Relaxed structures: TiMo

In TiMo, every Ti atom was replaced by Nb or Ta. Each began in the structure of TiMo, and the atoms and the lattice relaxed within its symmetry.

TiMo (Cmmm), relaxed in rSCAN (VASP):
{"group": "Cmmm", "cell": {"a": 3.174, "b": 4.675, "c": 4.254}, "sites": [["Mo", "2a", 0, 0, 0], ["Ti", "2c", 0, 0.5, 0.5]]}

TiMo (Cmmm), relaxed in revPBE (SIESTA):
{"group": "Cmmm", "cell": {"a": 3.2, "b": 4.682, "c": 4.345}, "sites": [["Mo", "2a", 0, 0, 0], ["Ti", "2c", 0, 0.5, 0.5]]}

NbMo (Cmmm), relaxed in rSCAN (VASP):
{"group": "Cmmm", "cell": {"a": 3.226, "b": 4.601, "c": 4.52}, "sites": [["Mo", "2a", 0, 0, 0], ["Nb", "2c", 0, 0.5, 0.5]]}

NbMo (Cmmm), relaxed in revPBE (SIESTA):
{"group": "Cmmm", "cell": {"a": 3.243, "b": 4.627, "c": 4.545}, "sites": [["Mo", "2a", 0, 0, 0], ["Nb", "2c", 0, 0.5, 0.5]]}

TaMo (Cmmm), relaxed in rSCAN (VASP):
{"group": "Cmmm", "cell": {"a": 3.221, "b": 4.669, "c": 4.442}, "sites": [["Mo", "2a", 0, 0, 0], ["Ta", "2c", 0, 0.5, 0.5]]}

TaMo (Cmmm), relaxed in revPBE (SIESTA):
{"group": "Cmmm", "cell": {"a": 3.248, "b": 4.695, "c": 4.492}, "sites": [["Mo", "2a", 0, 0, 0], ["Ta", "2c", 0, 0.5, 0.5]]}
